Relaxed structures: Cu3AsS4

In Cu3AsS4, one Cu atom in 12 (site 1 of 2) was replaced by Fe, Ga or Sb. All runs used one cell of 32 atoms, in which the atoms and the lattice relaxed.

Fe substituting for Cu (site 1 of 2) in Cu3AsS4 (Pmn21), 1 in 12, spin-polarized, relaxed in r2SCAN:
32
Lattice="0 6.4067 6.1265 0 -6.4492 6.1707 7.405 0.0212 -6.1486" pbc="T T T"
S 5.549 2.191 -2.341
Cu 5.526 2.098 -0.072
Cu 5.567 -4.329 -0.027
As 3.681 -1.088 0
S 1.841 -2.183 0.78
S 5.608 -2.204 0.795
S 3.687 1.035 0.764
S 5.564 4.245 0.758
Cu 3.71 1.024 3.042
Cu 1.825 4.32 3.037
Cu 5.546 4.302 3.031
Cu 3.695 -5.404 3.064
Cu 1.859 -2.126 3.053
Cu 5.58 -2.108 3.059
As 0 1.109 3.063
S 1.856 2.17 3.807
S 5.559 2.16 3.833
S 1.846 -4.268 3.855
S 3.717 -1.106 3.878
S 0 -1.036 3.89
S 3.688 5.322 3.856
Cu 1.838 -4.35 6.122
As 3.724 -1.109 6.149
Cu 1.879 2.077 6.077
Fe 0 -1.059 6.18
Cu 0 5.352 6.16
S 1.797 -2.225 6.944
S 3.718 1.014 6.912
S 0 1.094 6.866
S 0 -5.357 6.982
As 0 1.055 9.23
S 0 -1.042 10.052

Fe substituting for Cu (site 1 of 2) in Cu3AsS4 (Pmn21), 1 in 12, spin-polarized, relaxed in PBEsol:
32
Lattice="0 6.3235 6.0915 0 -6.3636 6.1335 7.3658 0.02 -6.1125" pbc="T T T"
S 5.495 2.185 -2.331
Cu 5.516 2.065 -0.077
Cu 5.525 -4.259 0.016
As 3.66 -1.098 0.006
S 1.773 -2.178 0.796
S 5.661 -2.148 0.797
S 3.682 1.054 0.768
S 5.593 4.166 0.775
Cu 3.671 -5.309 3.043
Cu 1.855 -2.114 3.042
Cu 5.547 -2.055 3.038
Cu 3.695 1.035 3.022
Cu 5.51 4.23 3.021
Cu 1.819 4.289 3.017
As 0 1.081 3.057
S 3.692 -1.075 3.818
S 1.871 2.165 3.782
S 3.674 5.269 3.797
S 1.87 -4.207 3.887
S 0 -1.107 3.889
S 5.496 2.137 3.866
Cu 1.849 2.045 6.036
Cu 1.841 -4.279 6.129
Fe 0 -1.079 6.086
As 3.706 -1.118 6.118
Cu 0 5.294 6.115
S 0 0.988 6.702
S 0 -5.281 6.923
S 1.705 -2.168 6.91
S 3.684 1.034 6.881
As 0 1.07 9.153
S 0 -1.032 10

Fe substituting for Cu (site 1 of 2) in Cu3AsS4 (Pmn21), 1 in 12, spin-polarized, relaxed in HSE06:
32
Lattice="0 6.449 6.2351 0 -6.463 6.25 7.4286 0.007 -6.2426" pbc="T T T"
S 5.59 2.173 -2.448
Cu 5.517 2.101 -0.153
Cu 5.559 -4.342 0.024
As 3.701 -1.096 0.008
S 1.945 -2.205 0.774
S 5.537 -2.131 0.782
S 3.726 0.956 0.796
S 5.483 4.251 0.766
Cu 3.656 -5.463 3.13
Cu 1.906 -2.184 3.085
Cu 5.618 -2.061 3.112
Cu 3.773 0.993 3.123
As 0 1.146 3.109
Cu 5.523 4.272 3.078
Cu 1.81 4.395 3.104
S 0 -0.989 3.773
S 1.838 2.166 3.795
S 1.827 -4.298 3.976
S 3.718 -1.134 4.038
S 5.601 2.157 3.969
S 3.711 5.322 4.03
Fe 0 -0.942 6.138
Cu 1.911 2.094 6.09
Cu 1.869 -4.349 6.267
As 3.728 -1.104 6.25
Cu 0 5.393 6.314
S 0 1.175 6.877
S 1.892 -2.138 7.025
S 3.703 0.949 7.039
S 0 -5.348 7.158
As 0 1.088 9.391
S 0 -0.988 10.259

Ga substituting for Cu (site 1 of 2) in Cu3AsS4 (Pmn21), 1 in 12, relaxed in r2SCAN:
32
Lattice="0 6.4422 6.2022 0 -6.4381 6.1988 7.3951 -0.0021 -6.2005" pbc="T T T"
Cu 5.36 2.194 -0.182
As 3.658 -1.042 -0.032
Cu 5.634 -4.358 0.121
S 1.904 -2.222 0.811
S 5.578 -2.159 0.818
S 3.699 1.027 0.817
S 5.492 4.218 0.813
S 0 1.05 1.083
Cu 3.594 -5.397 3.092
Cu 1.946 -2.278 3.085
Cu 5.635 -1.998 3.106
Cu 3.801 1.043 3.094
Cu 5.449 4.162 3.087
Cu 1.761 4.442 3.108
As 0 1.156 3.441
S 5.389 -4.159 3.729
S 0 -1.228 3.702
S 2.006 2.281 3.73
S 3.696 -1.086 3.913
S 3.699 5.354 3.914
S 1.787 -4.342 4.03
S 5.608 2.098 4.031
Ga 0 -1.072 6.001
Cu 2.035 2.196 6.018
S 0 1.164 6.091
As 3.737 -1.04 6.169
Cu 1.761 -4.356 6.322
Cu 0 5.398 6.375
S 1.817 -2.157 7.018
S 3.696 1.029 7.018
As 0 1.072 9.239
S 0 -0.949 10.275

Ga substituting for Cu (site 1 of 2) in Cu3AsS4 (Pmn21), 1 in 12, relaxed in PBEsol:
32
Lattice="0 6.3486 6.1652 0 -6.3781 6.1967 7.3854 0.0147 -6.181" pbc="T T T"
Cu 5.446 2.104 -0.17
As 3.637 -1.058 -0.032
Cu 5.568 -4.276 0.064
S 1.831 -2.223 0.829
S 5.617 -2.154 0.846
S 3.69 1.062 0.791
S 5.554 4.14 0.813
Cu 3.761 1.029 3.049
Cu 3.624 -5.334 3.065
Cu 1.922 -2.179 3.082
Cu 5.627 -2.026 3.103
Cu 5.463 4.184 3.066
Cu 1.758 4.337 3.088
As 0 1.147 3.152
S 0 -1.167 3.744
S 5.423 -4.167 3.78
S 3.723 -1.076 3.833
S 1.962 2.196 3.764
S 3.662 5.288 3.818
S 1.863 -4.242 3.995
S 5.523 2.121 3.979
Cu 1.939 2.089 6.011
As 3.749 -1.072 6.149
Ga 0 -1.02 6.057
Cu 1.817 -4.291 6.245
Cu 0 5.248 6.324
S 0 1.146 6.575
S 1.768 -2.169 7.027
S 3.695 1.047 6.972
S 0 -5.334 7.078
As 0 1.024 9.283
S 0 -1.045 10.261

Sb substituting for Cu (site 1 of 2) in Cu3AsS4 (Pmn21), 1 in 12, relaxed in r2SCAN:
32
Lattice="0 6.4104 6.0312 0 -6.5593 6.1854 7.6397 0.0745 -6.1083" pbc="T T T"
S 5.788 2.294 -2.368
Cu 5.625 -4.411 -0.122
Cu 5.818 2.267 -0.089
As 3.63 -1.045 -0.005
S 3.861 1.035 0.723
S 5.891 4.447 0.726
S 1.749 -2.038 0.803
S 5.126 -2.398 0.91
As 0 1.056 2.941
Cu 3.677 0.998 3.003
Cu 5.684 4.263 3.009
Cu 3.962 -5.487 3.08
Cu 1.955 -2.222 3.086
Cu 5.728 -2.107 3.139
Cu 1.911 4.378 3.062
S 2 -4.43 3.747
S 5.64 2.055 3.67
S 1.852 2.219 3.74
S 3.85 5.355 3.794
S 3.79 -1.13 3.871
S 0 -1.566 4.121
Cu 2.015 -4.485 5.986
Cu 1.821 2.192 6.019
Cu 0 5.641 6.006
As 4.009 -1.12 6.104
Sb 0 -1.708 6.465
S 0 -5.083 6.847
S 3.778 0.961 6.831
S 0 1.116 6.867
S 2.514 -2.472 7.018
As 0 1.05 9.144
S 0 -1.112 9.868

Sb substituting for Cu (site 1 of 2) in Cu3AsS4 (Pmn21), 1 in 12, relaxed in PBEsol:
32
Lattice="0 6.2996 5.9997 0 -6.4436 6.1505 7.5895 0.072 -6.0751" pbc="T T T"
S 5.736 2.229 -2.327
Cu 5.602 -4.315 -0.151
Cu 5.761 2.194 -0.063
As 3.594 -1.013 -0.013
S 3.831 1.08 0.72
S 5.881 4.349 0.735
S 1.709 -2.022 0.81
S 5.075 -2.378 0.937
As 0 0.994 2.923
Cu 3.935 -5.388 3.05
Cu 3.655 0.983 2.974
Cu 5.685 4.235 2.995
Cu 1.894 4.29 3.044
Cu 1.905 -2.137 3.071
Cu 5.696 -2.081 3.12
S 5.571 2.053 3.636
S 2.019 -4.318 3.711
S 1.853 2.157 3.748
S 3.822 5.257 3.737
S 3.767 -1.115 3.813
S 0 -1.44 4.1
Cu 1.988 -4.387 5.925
Cu 1.829 2.122 6.012
Cu 0 5.536 5.961
As 3.995 -1.085 6.062
Sb 0 -1.764 6.482
S 0 -4.986 6.765
S 0 1.042 6.816
S 3.759 1.008 6.795
S 2.514 -2.45 7.012
As 0 1.04 9.1
S 0 -1.13 9.83

Sb substituting for Cu (site 1 of 2) in Cu3AsS4 (Pmn21), 1 in 12, relaxed in HSE06:
32
Lattice="0 6.4176 6.0704 0 -6.5721 6.2314 7.6913 0.0772 -6.1509" pbc="T T T"
S 5.884 2.265 -2.404
Cu 5.632 -4.48 -0.182
Cu 5.922 2.272 -0.102
As 3.652 -1.059 0.015
S 3.88 0.99 0.722
S 5.922 4.529 0.707
S 1.769 -1.966 0.788
S 5.118 -2.409 0.905
As 0 1.063 2.905
Cu 3.673 0.949 3.039
Cu 4.018 -5.546 3.119
Cu 1.916 -2.174 3.136
Cu 5.776 4.321 3.056
Cu 1.915 4.375 3.084
Cu 5.777 -2.12 3.164
S 5.77 2.043 3.633
S 1.921 -4.452 3.714
S 1.807 2.187 3.747
S 3.854 5.318 3.889
S 3.838 -1.177 3.97
S 0 -1.468 4.255
Cu 2.059 -4.558 5.969
Cu 1.77 2.194 6.049
Cu 0 5.799 6.036
As 4.04 -1.136 6.166
Sb 0 -1.852 6.571
S 0 -4.871 6.918
S 3.811 0.913 6.873
S 0 1.012 6.951
S 2.573 -2.487 7.056
As 0 1.033 9.169
S 0 -1.051 9.928
